Relaxed structures: CdSnPSb

In CdSnPSb, one P atom in 7 was replaced by Si, S or Se. All runs used one cell of 28 atoms, in which the atoms and the lattice relaxed.

CdSnPSb (R3m), relaxed in PBEsol (Quantum ESPRESSO):
{"group": "R3m", "cell": {"a": 4.351, "c": 21.437}, "sites": [["Cd", "3a", 0, 0, 0.9836], ["P", "3a", 0, 0, 0.6306], ["Sb", "3a", 0, 0, 0.1208], ["Sn", "3a", 0, 0, 0.515]]}

Si substituting for P in CdSnPSb (R3m), 1 in 7, relaxed in PBEsol (Quantum ESPRESSO):
{"group": "R3", "cell": {"a": 11.484, "c": 21.523}, "sites": [["Cd", "3a", 0, 0, 0.1602], ["Cd", "9b", 0.0462, 0.8075, 0.8258], ["Cd", "9b", 0.1411, 0.4263, 0.1603], ["P", "9b", 0.047, 0.81, 0.1805], ["P", "9b", 0.1431, 0.4304, 0.5121], ["Sb", "3a", 0, 0, 0.0221], ["Sb", "9b", 0.0478, 0.813, 0.6888], ["Sb", "9b", 0.1419, 0.4266, 0.0227], ["Si", "3a", 0, 0, 0.504], ["Sn", "3a", 0, 0, 0.6223], ["Sn", "9b", 0.0484, 0.8091, 0.296], ["Sn", "9b", 0.1434, 0.428, 0.6275]]}

S substituting for P in CdSnPSb (R3m), 1 in 7, relaxed in PBEsol (Quantum ESPRESSO):
{"group": "R3", "cell": {"a": 11.535, "c": 21.478}, "sites": [["Cd", "3a", 0, 0, 0.6985], ["Cd", "9b", 0.0493, 0.2461, 0.3672], ["Cd", "9b", 0.1458, 0.7169, 0.6982], ["P", "9b", 0.0504, 0.2387, 0.011], ["P", "9b", 0.1413, 0.7126, 0.3455], ["S", "3a", 0, 0, 0.3417], ["Sb", "3a", 0, 0, 0.8343], ["Sb", "9b", 0.0477, 0.2367, 0.5022], ["Sb", "9b", 0.1403, 0.7149, 0.8347], ["Sn", "3a", 0, 0, 0.2251], ["Sn", "9b", 0.0464, 0.237, 0.8951], ["Sn", "9b", 0.1431, 0.7146, 0.2296]]}

Se substituting for P in CdSnPSb (R3m), 1 in 7, relaxed in PBEsol (Quantum ESPRESSO):
{"group": "R3", "cell": {"a": 11.575, "c": 21.505}, "sites": [["Cd", "3a", 0, 0, 0.5877], ["Cd", "9b", 0.0479, 0.8106, 0.2539], ["Cd", "9b", 0.1294, 0.4112, 0.5845], ["P", "9b", 0.0438, 0.8078, 0.6077], ["P", "9b", 0.1453, 0.4308, 0.9412], ["Sb", "3a", 0, 0, 0.4514], ["Sb", "9b", 0.0494, 0.8067, 0.1179], ["Sb", "9b", 0.1438, 0.4292, 0.4501], ["Se", "3a", 0, 0, 0.9407], ["Sn", "3a", 0, 0, 0.0627], ["Sn", "9b", 0.0481, 0.8098, 0.7235], ["Sn", "9b", 0.1428, 0.4304, 0.057]]}
